Relaxed structures from a DFT study of Ni on Si's site in Si2ON2 (Cmc21)

They can include metastable forms and reference structures, such as a clean host or a free molecule. Learned potentials proposed many of the starting structures, and made any amorphous part.

A periodic cell (N32NiO16Si31, charge +1, atomic moments summing to 4.1 μB), relaxed in r2SCAN:
80
Lattice="8.8846 -5.5009 0 -8.8846 -5.5009 0 0 -5.5009 -9.712" pbc="T T T"
Si -1.566 -10.181 -9.711
Si 7.216 -10.139 -9.709
O 4.472 -12.592 -9.494
O -4.464 -12.544 -9.49
O 0.006 -9.858 -9.456
O -0.155 -15.152 -9.431
N -2.622 -14.427 -8.954
N -1.948 -11.685 -8.953
N 1.94 -11.711 -8.957
N 6.927 -11.667 -8.962
N 2.518 -8.976 -8.962
N -2.478 -8.93 -8.955
N 2.613 -14.391 -8.907
N -6.901 -11.751 -8.92
Si -1.566 -11.836 -7.281
Si 1.567 -11.849 -7.276
Si -2.824 -9.077 -7.279
Si 2.861 -9.099 -7.274
Si 5.984 -9.066 -7.266
Si -1.591 -6.307 -7.292
Si -5.959 -9.086 -7.217
Si 1.565 -6.338 -7.242
O -0.009 -6.634 -7.078
O 0.002 -12.191 -7.045
O -4.396 -9.435 -7.025
O 4.422 -9.401 -6.979
N -2.507 -13.06 -6.525
N 2.514 -13.073 -6.523
N -6.917 -10.327 -6.526
N -1.901 -10.315 -6.529
N 1.927 -10.333 -6.536
N 6.927 -10.306 -6.532
N -2.492 -7.559 -6.53
N 2.484 -7.585 -6.524
Si -1.56 -10.165 -4.85
Si 1.571 -10.182 -4.861
Si -6.002 -7.435 -4.853
Si -2.863 -7.416 -4.857
Si 2.881 -7.421 -4.859
Si 6.019 -7.412 -4.853
Si -1.578 -4.666 -4.861
Si 1.567 -4.678 -4.851
O 0.012 -9.84 -4.578
O -4.438 -7.101 -4.598
O 4.445 -7.084 -4.609
O 0 -4.345 -4.629
N -1.941 -11.674 -4.101
N 1.928 -11.71 -4.13
N -6.386 -8.945 -4.104
N -2.494 -8.925 -4.104
N 2.521 -8.942 -4.125
N 6.391 -8.925 -4.101
N -1.943 -6.174 -4.103
N 1.937 -6.194 -4.106
Si 2.922 -9.06 -2.469
Si -7.33 -6.379 -2.47
Si -2.883 -9.065 -2.438
Si -1.574 -6.332 -2.431
Si 1.557 -6.347 -2.438
Si 7.294 -6.312 -2.428
Si -2.84 -3.58 -2.429
Si 2.862 -3.606 -2.437
O -0.01 -12.109 -2.167
O -4.453 -9.393 -2.182
O 4.467 -9.403 -2.164
O -0.006 -6.676 -2.182
N 2.028 -10.365 -1.763
N -1.988 -10.316 -1.674
N -6.419 -7.595 -1.675
N -2.513 -7.561 -1.673
N 2.492 -7.59 -1.679
N 6.407 -7.574 -1.676
N -1.928 -4.822 -1.672
N 1.943 -4.844 -1.676
Si -2.888 -7.403 -0.003
Si 2.907 -7.382 -0.024
Si 1.564 -4.698 -0.006
Ni -7.372 -4.638 -0.015
Si 2.892 -1.984 -0.02
Si -2.837 -1.926 -0.007

A periodic cell (N64NiO32Si63, charge -2, atomic moments summing to 1.8 μB), relaxed in r2SCAN:
160
Lattice="-8.8846 0 9.712 8.8846 0 9.712 -8.8846 11.0019 0" pbc="T T T"
N -6.327 7.502 0.738
Si -2.95 1.932 2.447
Si -1.584 4.668 2.433
Si -6.024 7.427 2.424
Si -10.467 10.202 2.439
Si -7.338 10.173 2.392
O -4.449 7.104 2.711
O -8.916 9.89 2.771
N -2.016 0.694 3.2
N 1.971 0.661 3.184
N -2.524 3.441 3.188
N -6.951 6.178 3.182
N -6.424 8.911 3.2
Si 1.572 0.81 4.832
Si -6.018 3.575 4.843
Si -1.586 0.84 4.852
Si -2.878 3.592 4.863
Si -7.318 6.319 4.857
Si -1.575 6.34 4.862
Si -11.767 9.09 4.861
Si -6.037 9.067 4.853
Si -2.883 9.096 4.88
O -0.006 1.14 5.086
O -4.448 3.937 5.09
O -8.891 6.652 5.107
O -4.461 9.394 5.117
N 2.487 2.047 5.622
N -6.346 2.06 5.56
N -2.483 2.094 5.623
N -6.958 4.807 5.606
N -1.952 4.834 5.62
N -6.392 7.555 5.618
N -2.496 7.583 5.625
N -10.854 10.337 5.625
N -6.958 10.307 5.619
Si -6.023 1.895 7.266
Si -2.866 1.941 7.293
Si 2.862 1.904 7.288
Si -7.311 4.647 7.288
Si -1.575 4.687 7.292
Si 1.568 4.661 7.282
Si -11.761 7.427 7.295
Si -6.029 7.41 7.289
Si -2.875 7.439 7.299
Si -10.476 10.184 7.295
Si -7.328 10.165 7.285
Si -1.563 10.191 7.322
O -4.427 1.638 7.512
O 4.438 1.586 7.535
O -8.897 4.345 7.526
O -0.006 4.354 7.529
O -4.449 7.102 7.535
O -8.903 9.85 7.537
N -6.936 0.656 7.843
N 1.931 0.668 8.05
N -6.368 3.43 8.022
N 2.472 3.409 8.041
N -6.961 6.174 8.035
N 1.946 6.161 8.035
N -6.407 8.922 8.042
N -1.947 0.693 8.054
N -2.469 3.439 8.055
N -10.833 6.189 8.054
N -1.946 6.195 8.051
N -11.394 8.937 8.051
N -2.52 8.949 8.055
Si -1.598 0.843 9.731
Si 1.558 0.82 9.721
Ni -7.494 0.88 9.662
Si -5.979 3.55 9.715
Si -2.874 3.61 9.719
Si 2.826 3.58 9.715
Si 5.93 3.595 9.727
Si -10.475 6.325 9.73
Si -7.326 6.299 9.713
Si -1.566 6.345 9.725
Si 1.574 6.322 9.709
Si -14.947 9.075 9.715
Si -11.786 9.086 9.723
Si -6.04 9.065 9.715
Si -2.888 9.09 9.729
Si 7.245 0.896 9.809
O -4.416 4.047 9.895
O 4.372 4.022 9.935
O 0.004 6.689 9.95
O -13.35 9.393 9.943
O -0.016 1.155 9.972
O -8.899 6.639 9.969
O -4.47 9.388 9.963
O -9.145 1.407 10.368
N -6.211 2.104 10.488
N -2.524 2.09 10.488
N 2.499 2.057 10.473
N 6.112 2.057 10.46
N -10.866 4.814 10.479
N -6.944 4.805 10.459
N -1.914 4.829 10.481
N 1.859 4.79 10.459
N -11.392 7.578 10.484
N -6.404 7.552 10.457
N -2.506 7.574 10.477
N -15.916 10.173 10.481
N -10.855 10.332 10.481
N -6.968 10.306 10.468
N -1.996 10.329 10.491
Si -5.996 1.907 12.113
Si -7.313 4.634 12.127
Si 1.544 4.678 12.142
Si -6.026 7.397 12.126
Si -2.878 7.436 12.15
Si -7.332 10.157 12.146
Si -2.885 1.93 12.171
Si 2.826 1.918 12.161
Si -1.584 4.684 12.16
Si -11.768 7.432 12.159
Si -10.471 10.181 12.153
O -8.898 4.358 12.39
O -0.02 4.352 12.431
O -4.449 7.083 12.377
O -8.904 9.814 12.375
O -4.425 1.597 12.511
O 4.379 1.601 12.496
N -1.923 0.696 12.909
N 1.889 0.674 12.887
N -6.399 3.416 12.917
N -2.506 3.446 12.917
N 2.476 3.444 12.882
N -10.833 6.189 12.902
N -6.948 6.159 12.885
N -1.954 6.195 12.91
N -11.398 8.946 12.915
N -6.386 8.911 12.869
N -2.515 8.943 12.903
Si -6.031 9.048 14.548
Si -1.568 0.837 14.591
Si 1.573 0.807 14.587
Si -6.028 3.554 14.571
Si -2.883 3.582 14.591
Si -7.312 6.303 14.558
Si -1.581 6.336 14.583
O 0.001 1.162 14.833
O -4.457 3.894 14.842
O -8.883 6.648 14.812
O -4.46 9.39 14.81
N -2.492 2.079 15.349
N -6.954 4.798 15.324
N -1.964 4.831 15.343
N -6.371 7.53 15.305
N -2.496 7.584 15.336
N -7.001 10.25 15.255
N -10.853 10.341 15.354
Si -2.866 1.919 17.027
Si -1.585 4.673 17.017
Si -6.017 7.412 16.99
Si -7.311 10.165 16.97
O -4.442 7.073 17.23
O -8.893 9.794 17.214
N -6.392 8.903 17.732
N -1.929 0.699 17.801
N -2.535 3.446 17.771

A periodic cell (N64NiO32Si63, atomic moments summing to 3.4 μB), relaxed in r2SCAN:
160
Lattice="-8.8846 0 9.712 8.8846 0 9.712 -8.8846 11.0019 0" pbc="T T T"
N -6.349 7.534 0.746
Si -2.912 1.926 2.434
Si -1.576 4.67 2.424
Si -6.009 7.418 2.431
Si -7.318 10.164 2.434
O -4.437 7.098 2.688
O -8.895 9.869 2.697
N -1.967 0.69 3.176
N 1.959 0.677 3.178
N -2.514 3.437 3.179
N -6.942 6.178 3.18
N -6.396 8.918 3.195
Si -1.576 0.832 4.844
Si 1.572 0.823 4.848
Si -6.016 3.584 4.842
Si -2.872 3.583 4.854
Si -7.312 6.329 4.854
Si -1.569 6.332 4.851
Si -11.752 9.083 4.851
Si -6.017 9.072 4.861
O -0.001 1.15 5.083
O -4.445 3.909 5.102
O -8.883 6.655 5.102
O -4.445 9.401 5.104
N -6.376 2.066 5.589
N -2.495 2.073 5.609
N 2.493 2.064 5.61
N -6.949 4.814 5.605
N -1.945 4.824 5.607
N -6.382 7.561 5.615
N -2.497 7.57 5.609
N -10.831 10.326 5.607
N -6.944 10.316 5.61
Si -5.987 1.947 7.256
Si -2.852 1.924 7.282
Si 2.86 1.918 7.282
Si -7.322 4.669 7.278
Si -1.568 4.677 7.278
Si 1.571 4.671 7.281
Si -11.746 7.424 7.281
Si -6.014 7.416 7.286
Si -2.87 7.423 7.282
Si -10.454 10.174 7.279
Si -7.313 10.169 7.282
Si -1.591 10.183 7.288
O -4.43 1.603 7.53
O 4.432 1.597 7.521
O -8.891 4.34 7.526
O 0.001 4.351 7.525
O -4.441 7.092 7.53
O -8.884 9.842 7.526
N -6.897 0.651 7.954
N -1.939 0.679 8.04
N 1.937 0.677 8.038
N -6.384 3.43 8.031
N -2.477 3.428 8.036
N 2.486 3.426 8.037
N -10.822 6.184 8.038
N -6.947 6.176 8.036
N -1.938 6.185 8.037
N 1.949 6.179 8.033
N -11.375 8.932 8.037
N -6.386 8.928 8.036
N -2.504 8.932 8.037
Si -1.577 0.832 9.716
Si 1.567 0.825 9.711
Ni -7.353 0.871 9.729
Si 7.244 0.861 9.725
Si -5.965 3.608 9.702
Si -2.847 3.596 9.707
Si 2.85 3.579 9.71
Si 5.972 3.589 9.709
Si -10.462 6.32 9.714
Si -7.318 6.321 9.71
Si -1.561 6.338 9.71
Si 1.574 6.322 9.706
Si -14.884 9.049 9.705
Si -11.744 9.078 9.71
Si -6.017 9.074 9.709
Si -2.873 9.079 9.711
O -4.404 4.007 9.898
O 4.409 3.959 9.944
O 0.009 6.68 9.949
O -13.318 9.405 9.936
O -0.004 1.155 9.961
O -8.889 6.645 9.962
O -4.446 9.4 9.957
O -9.034 1.358 10.055
N -6.237 2.128 10.501
N -2.515 2.075 10.467
N 2.5 2.063 10.464
N 6.249 2.064 10.46
N -10.843 4.811 10.466
N -6.935 4.814 10.464
N -1.909 4.823 10.465
N 1.907 4.807 10.459
N -11.383 7.568 10.466
N -6.385 7.56 10.457
N -2.496 7.57 10.465
N -15.834 10.222 10.484
N -10.828 10.322 10.469
N -6.948 10.314 10.462
N -1.957 10.326 10.463
Si 2.851 1.921 12.142
Si -7.311 4.661 12.139
Si -1.568 4.678 12.143
Si 1.562 4.672 12.136
Si -11.753 7.426 12.141
Si -6.013 7.412 12.129
Si -2.868 7.427 12.138
Si -10.452 10.174 12.141
Si -7.317 10.163 12.134
Si -1.58 10.186 12.135
Si -5.979 1.925 12.168
Si -2.857 1.927 12.15
O 4.411 1.592 12.437
O -8.887 4.344 12.38
O -0.003 4.345 12.403
O -4.44 7.091 12.377
O -8.885 9.825 12.38
O -4.415 1.586 12.456
N -1.912 0.69 12.892
N 1.922 0.677 12.887
N -6.384 3.434 12.911
N -2.501 3.442 12.896
N 2.492 3.436 12.887
N -10.822 6.186 12.89
N -6.943 6.178 12.887
N -1.938 6.188 12.893
N -11.386 8.938 12.895
N -6.378 8.925 12.879
N -2.505 8.938 12.889
Si -6.008 9.064 14.548
Si -1.568 0.831 14.573
Si 1.57 0.816 14.562
Si -6.016 3.578 14.578
Si -2.872 3.585 14.57
Si -7.312 6.322 14.56
Si -1.571 6.332 14.567
Si -11.758 9.081 14.568
O 0.004 1.151 14.837
O -4.444 3.905 14.825
O -8.881 6.657 14.812
O -4.442 9.403 14.808
N -2.498 2.074 15.32
N -6.945 4.818 15.324
N -1.945 4.825 15.324
N -6.374 7.557 15.311
N -2.495 7.574 15.32
N -10.835 10.323 15.322
N -6.959 10.289 15.291
Si -2.882 1.927 16.992
Si -1.58 4.67 16.999
Si -6.003 7.409 16.983
Si -7.325 10.127 16.963
O -4.433 7.093 17.236
O -8.897 9.865 17.235
N -6.384 8.92 17.738
N -1.969 0.684 17.753
N -2.522 3.438 17.75

A periodic cell (N64NiO32Si63, charge -3, atomic moments summing to 1 μB), relaxed in r2SCAN:
160
Lattice="-8.8846 0 9.712 8.8846 0 9.712 -8.8846 11.0019 0" pbc="T T T"
N -6.332 7.521 0.731
O -0.241 1.417 1.18
Si -2.891 1.915 2.392
Si -1.574 4.665 2.419
Si -6.024 7.447 2.414
Si -10.436 10.206 2.439
Si -7.346 10.202 2.376
O -4.449 7.111 2.698
O -8.9 9.883 2.829
N -2.051 0.662 3.223
N 1.993 0.669 3.188
N -2.493 3.426 3.175
N -6.944 6.189 3.174
N -6.413 8.931 3.185
Si 1.574 0.822 4.823
Si -2.868 3.578 4.845
Si -7.309 6.332 4.849
Si -1.575 6.335 4.849
Si -6.036 9.085 4.839
Si -1.591 0.832 4.853
Si -6.009 3.579 4.851
Si -11.753 9.088 4.851
O -0.009 1.143 5.08
O -4.436 3.936 5.076
O -8.886 6.654 5.097
O -4.457 9.395 5.104
N -6.356 2.076 5.58
N -2.497 2.083 5.622
N 2.487 2.06 5.622
N -6.94 4.825 5.602
N -1.944 4.826 5.605
N -6.394 7.573 5.613
N -2.492 7.58 5.615
N -10.843 10.327 5.631
N -6.952 10.32 5.62
Si -6.073 1.897 7.306
Si -2.899 1.934 7.288
Si 2.88 1.918 7.283
Si -7.296 4.667 7.286
Si -1.575 4.678 7.28
Si 1.576 4.673 7.275
Si -11.761 7.429 7.287
Si -6.02 7.43 7.283
Si -2.867 7.446 7.293
Si -10.473 10.186 7.3
Si -7.318 10.183 7.286
Si -1.548 10.193 7.307
O -4.46 1.618 7.517
O 4.453 1.595 7.531
O -8.884 4.367 7.514
O 0 4.357 7.521
O -4.444 7.111 7.523
O -8.895 9.865 7.545
N -7.064 0.707 7.869
N 1.938 0.688 8.047
N -2.48 3.434 8.042
N 2.491 3.428 8.037
N -6.361 3.456 8.025
N -10.834 6.19 8.043
N -6.953 6.196 8.031
N -1.945 6.19 8.038
N 1.946 6.178 8.027
N -11.393 8.936 8.048
N -6.389 8.942 8.04
N -2.513 8.953 8.047
N -1.965 0.693 8.052
Ni -7.84 0.887 9.642
Si -1.607 0.842 9.726
Si 1.557 0.831 9.717
Si -5.98 3.544 9.726
Si -2.883 3.613 9.709
Si 2.854 3.585 9.711
Si 5.98 3.552 9.718
Si -10.469 6.329 9.719
Si -7.316 6.319 9.709
Si -1.562 6.341 9.713
Si 1.585 6.333 9.704
Si -14.971 9.114 9.72
Si -11.797 9.09 9.719
Si -6.012 9.086 9.713
Si -2.85 9.113 9.728
Si 7.541 0.87 9.825
O 4.412 3.964 9.942
O -4.415 4.075 9.876
O 0.01 6.672 9.943
O -13.358 9.403 9.947
O -0.022 1.149 9.961
O -8.894 6.66 9.955
O -4.441 9.407 9.967
N 6.237 2.026 10.414
N -6.212 2.099 10.463
N -2.531 2.092 10.479
N 2.481 2.074 10.467
N -10.847 4.815 10.462
N -6.94 4.826 10.456
N -1.91 4.824 10.468
N 1.902 4.807 10.456
N -11.393 7.578 10.474
N -6.391 7.574 10.456
N -2.499 7.572 10.462
N -15.963 10.195 10.463
N -10.857 10.329 10.478
N -6.949 10.322 10.469
N -1.914 10.313 10.485
Si -6.005 1.916 12.078
Si 2.849 1.93 12.145
Si -7.303 4.649 12.123
Si -1.571 4.681 12.146
Si 1.567 4.683 12.136
Si -11.767 7.432 12.148
Si -6.012 7.416 12.127
Si -2.863 7.439 12.136
Si -10.466 10.187 12.148
Si -7.315 10.18 12.147
Si -2.892 1.933 12.163
O 4.413 1.628 12.407
O -8.887 4.4 12.395
O -0.002 4.356 12.405
O -4.436 7.098 12.372
O -8.892 9.841 12.37
O -4.429 1.614 12.509
N -1.929 0.698 12.898
N 1.923 0.689 12.895
N -6.403 3.425 12.912
N -2.491 3.446 12.909
N 2.49 3.447 12.886
N -10.843 6.184 12.892
N -6.93 6.176 12.882
N -1.946 6.191 12.898
N -11.386 8.942 12.905
N -6.381 8.928 12.873
N -2.495 8.935 12.897
Si -1.571 0.838 14.582
Si 1.582 0.821 14.594
Si -6.025 3.56 14.562
Si -2.877 3.576 14.584
Si -7.305 6.319 14.552
Si -1.575 6.335 14.571
Si -11.763 9.097 14.581
Si -6.024 9.069 14.554
O 0.001 1.16 14.801
O -4.45 3.9 14.827
O -8.882 6.651 14.794
O -4.446 9.389 14.799
N -2.489 2.079 15.346
N -6.942 4.815 15.319
N -1.954 4.83 15.329
N -6.377 7.552 15.307
N -2.493 7.579 15.329
N -10.856 10.342 15.337
N -6.967 10.28 15.274
Si -2.836 1.901 17.039
Si -1.577 4.676 17.003
Si -6.022 7.442 16.993
Si -7.34 10.196 16.991
O -8.898 9.708 17.124
O -4.446 7.09 17.225
N -6.388 8.936 17.732
N -1.878 0.695 17.786
N -2.509 3.446 17.753

A periodic cell (N64NiO32Si63, charge -1, atomic moments summing to 2.7 μB), relaxed in r2SCAN:
160
Lattice="-8.8846 0 9.712 8.8846 0 9.712 -8.8846 11.0019 0" pbc="T T T"
N -6.344 7.525 0.742
Si -2.921 1.928 2.436
Si -1.574 4.668 2.421
Si -6.012 7.421 2.425
Si -7.32 10.166 2.418
O -4.439 7.097 2.692
O -8.899 9.877 2.736
N -1.977 0.694 3.18
N 1.97 0.671 3.178
N -2.513 3.439 3.178
N -6.941 6.178 3.18
N -6.401 8.915 3.195
Si -1.578 0.835 4.846
Si 1.575 0.819 4.839
Si -6.013 3.576 4.847
Si -1.571 6.334 4.849
Si -2.873 3.586 4.853
Si -7.311 6.323 4.854
Si -11.759 9.085 4.852
Si -6.022 9.069 4.856
O -0.001 1.146 5.082
O -4.443 3.923 5.093
O -8.883 6.653 5.1
O -4.448 9.397 5.106
N -6.362 2.064 5.58
N -2.492 2.081 5.609
N 2.492 2.06 5.612
N -6.946 4.812 5.606
N -1.943 4.826 5.605
N -6.387 7.56 5.616
N -2.497 7.573 5.61
N -10.839 10.329 5.61
N -6.946 10.313 5.612
Si -6.019 1.911 7.272
Si -2.867 1.931 7.281
Si 2.86 1.916 7.281
Si -7.309 4.659 7.283
Si -1.571 4.679 7.278
Si 1.571 4.669 7.276
Si -11.754 7.425 7.282
Si -6.019 7.415 7.287
Si -2.872 7.427 7.284
Si -10.464 10.18 7.283
Si -7.317 10.171 7.282
Si -1.573 10.177 7.292
O -4.433 1.619 7.516
O 4.434 1.598 7.523
O -8.888 4.343 7.523
O -0.001 4.353 7.521
O -4.444 7.093 7.529
O -8.891 9.849 7.526
N -6.954 0.672 7.906
N -1.945 0.688 8.041
N 1.935 0.677 8.042
N -6.369 3.435 8.03
N -2.477 3.434 8.038
N 2.481 3.421 8.037
N -10.828 6.184 8.039
N -6.951 6.178 8.035
N -1.941 6.188 8.037
N 1.948 6.171 8.031
N -11.386 8.935 8.037
N -6.39 8.929 8.036
N -2.512 8.936 8.04
Si -1.586 0.834 9.717
Si 1.564 0.823 9.715
Ni -7.388 0.882 9.72
Si 7.248 0.87 9.736
Si -5.971 3.587 9.708
Si -2.856 3.6 9.708
Si 2.843 3.579 9.71
Si 5.964 3.59 9.712
Si -10.465 6.327 9.714
Si -7.318 6.319 9.71
Si -1.561 6.339 9.71
Si 1.577 6.323 9.705
Si -14.917 9.066 9.706
Si -11.768 9.084 9.709
Si -6.022 9.075 9.709
Si -2.873 9.085 9.715
O -4.406 4.02 9.909
O 4.401 3.974 9.938
O 0.009 6.682 9.945
O -13.336 9.403 9.938
O -0.009 1.153 9.963
O -8.891 6.647 9.963
O -4.45 9.4 9.96
O -9.059 1.395 10.096
N -6.211 2.114 10.492
N -2.516 2.079 10.473
N 2.499 2.063 10.467
N 6.211 2.058 10.458
N -10.845 4.814 10.463
N -6.936 4.818 10.459
N -1.907 4.824 10.466
N 1.897 4.803 10.459
N -11.387 7.575 10.468
N -6.391 7.564 10.46
N -2.496 7.572 10.465
N -15.875 10.205 10.484
N -10.841 10.324 10.47
N -6.95 10.313 10.465
N -1.953 10.327 10.468
Si -5.976 1.917 12.142
Si 2.843 1.918 12.149
Si -7.307 4.651 12.129
Si -1.568 4.683 12.144
Si 1.563 4.674 12.139
Si -11.756 7.427 12.142
Si -6.016 7.411 12.131
Si -2.871 7.431 12.138
Si -10.457 10.176 12.141
Si -7.32 10.166 12.14
Si -1.575 10.191 12.14
Si -2.862 1.928 12.156
O -8.886 4.347 12.377
O -0.004 4.349 12.41
O -4.442 7.09 12.375
O -8.89 9.821 12.374
O -4.411 1.594 12.485
O 4.404 1.594 12.45
N -1.914 0.69 12.894
N 1.911 0.679 12.89
N -6.384 3.428 12.908
N -2.494 3.445 12.899
N 2.49 3.437 12.886
N -10.823 6.184 12.887
N -6.943 6.171 12.883
N -1.943 6.193 12.895
N -11.39 8.94 12.896
N -6.381 8.924 12.877
N -2.506 8.941 12.891
Si -1.565 0.831 14.575
Si 1.573 0.816 14.577
Si -6.017 3.57 14.572
Si -2.872 3.582 14.572
Si -7.31 6.32 14.556
Si -1.572 6.333 14.569
Si -11.759 9.086 14.571
Si -6.02 9.064 14.553
O 0.002 1.158 14.828
O -4.444 3.901 14.826
O -8.882 6.654 14.806
O -4.449 9.399 14.806
N -2.496 2.073 15.325
N -6.946 4.813 15.317
N -1.948 4.825 15.326
N -6.375 7.55 15.308
N -2.495 7.577 15.322
N -10.838 10.326 15.327
N -6.971 10.281 15.285
Si -2.875 1.922 16.998
Si -1.575 4.67 17
Si -6.013 7.416 16.986
Si -7.32 10.165 16.981
O -4.438 7.087 17.23
O -8.896 9.812 17.22
N -6.391 8.914 17.736
N -1.963 0.679 17.759
N -2.517 3.438 17.754

A periodic cell (N64NiO32Si63, charge +1, atomic moments summing to 4.1 μB), relaxed in r2SCAN:
160
Lattice="-8.8846 0 9.712 8.8846 0 9.712 -8.8846 11.0019 0" pbc="T T T"
N -6.37 7.542 0.753
Si -2.909 1.927 2.44
Si -1.58 4.667 2.424
Si -6.008 7.406 2.438
Si -7.306 10.163 2.474
O -8.885 9.865 2.625
O -4.437 7.098 2.681
N -1.955 0.689 3.174
N 1.962 0.679 3.194
N -2.513 3.436 3.183
N -6.947 6.177 3.181
N -6.387 8.916 3.202
Si -1.578 0.83 4.846
Si -6.015 3.586 4.837
Si 1.569 0.825 4.873
Si -2.873 3.583 4.857
Si -7.316 6.328 4.857
Si -1.57 6.33 4.852
Si -11.749 9.082 4.852
Si -6.006 9.07 4.878
O -0.003 1.149 5.088
O -4.447 3.909 5.105
O -8.883 6.657 5.105
O -4.439 9.405 5.108
N -6.371 2.064 5.584
N -2.498 2.071 5.609
N 2.494 2.067 5.615
N -6.952 4.811 5.604
N -1.944 4.822 5.608
N -6.379 7.558 5.616
N -2.499 7.567 5.607
N -10.827 10.324 5.606
N -6.945 10.312 5.614
Si -5.969 1.948 7.24
Si -2.84 1.922 7.284
Si 2.858 1.916 7.29
Si -7.331 4.667 7.272
Si -1.568 4.678 7.278
Si 1.566 4.667 7.285
Si -11.747 7.424 7.281
Si -6.012 7.408 7.288
Si -2.87 7.418 7.279
Si -10.451 10.171 7.277
Si -7.314 10.162 7.29
Si -1.597 10.182 7.286
O -4.422 1.606 7.542
O 4.428 1.597 7.523
O -8.895 4.333 7.53
O -0.002 4.348 7.53
O -4.44 7.085 7.532
O -8.884 9.834 7.528
N -6.859 0.637 7.947
N -1.93 0.678 8.04
N 1.937 0.672 8.039
N -6.392 3.42 8.031
N -2.479 3.429 8.036
N 2.484 3.425 8.04
N -10.825 6.183 8.037
N -6.946 6.166 8.038
N -1.938 6.185 8.036
N 1.946 6.177 8.035
N -11.376 8.933 8.038
N -6.387 8.918 8.037
N -2.501 8.928 8.036
Si -1.56 0.824 9.714
Si 1.576 0.819 9.713
Ni -7.372 0.861 9.698
Si 7.213 0.856 9.716
Si -5.976 3.629 9.689
Si -2.831 3.581 9.707
Si 2.851 3.577 9.712
Si 5.969 3.592 9.708
Si -10.466 6.317 9.712
Si -7.327 6.325 9.706
Si -1.568 6.337 9.709
Si 1.563 6.313 9.705
Si -14.859 9.021 9.691
Si -11.728 9.076 9.711
Si -6.018 9.068 9.71
Si -2.879 9.072 9.707
O -4.41 3.923 9.928
O 4.408 3.959 9.948
O -13.313 9.409 9.938
O 0.007 1.15 9.964
O -9.041 1.34 9.996
O -8.894 6.641 9.963
O 0.003 6.676 9.954
O -4.448 9.393 9.955
N -6.28 2.122 10.519
N -2.488 2.07 10.467
N 2.507 2.06 10.463
N 6.257 2.068 10.465
N -10.844 4.809 10.465
N -6.939 4.807 10.469
N -1.926 4.825 10.467
N 1.909 4.808 10.46
N -11.386 7.565 10.465
N -6.386 7.55 10.456
N -2.497 7.57 10.465
N -15.757 10.259 10.509
N -10.821 10.32 10.471
N -6.946 10.307 10.461
N -1.969 10.327 10.458
Si -2.836 1.924 12.144
Si 2.856 1.918 12.14
Si -1.573 4.68 12.144
Si 1.558 4.668 12.135
Si -11.748 7.424 12.141
Si -6.01 7.411 12.128
Si -2.866 7.424 12.139
Si -10.446 10.169 12.144
Si -7.314 10.16 12.133
Si -1.589 10.186 12.126
Si -5.972 1.927 12.213
Si -7.316 4.668 12.151
O -4.41 1.572 12.398
O 4.416 1.588 12.437
O -8.887 4.337 12.376
O -0.008 4.343 12.398
O -4.438 7.091 12.379
O -8.881 9.822 12.385
N -1.912 0.685 12.897
N 1.925 0.674 12.884
N -6.382 3.436 12.916
N -2.506 3.439 12.893
N 2.492 3.435 12.884
N -10.82 6.183 12.889
N -6.941 6.178 12.891
N -1.938 6.188 12.896
N -11.385 8.936 12.894
N -6.375 8.922 12.877
N -2.493 8.936 12.891
Si -6.002 9.061 14.543
Si -1.566 0.83 14.577
Si 1.57 0.816 14.555
Si -6.015 3.584 14.592
Si -2.871 3.584 14.569
Si -7.317 6.325 14.563
Si -1.571 6.331 14.569
Si -11.752 9.078 14.568
O 0.007 1.155 14.84
O -4.444 3.905 14.823
O -8.883 6.659 14.813
O -4.439 9.404 14.808
N -2.502 2.071 15.318
N -6.947 4.821 15.327
N -1.944 4.822 15.323
N -6.376 7.558 15.311
N -2.497 7.572 15.322
N -10.824 10.318 15.321
N -6.96 10.285 15.284
Si -7.328 10.122 16.947
Si -2.891 1.93 16.987
Si -1.583 4.668 16.998
Si -6.006 7.399 16.978
O -4.437 7.102 17.244
O -8.894 9.895 17.256
N -1.989 0.679 17.749
N -2.525 3.437 17.749
N -6.397 8.915 17.743
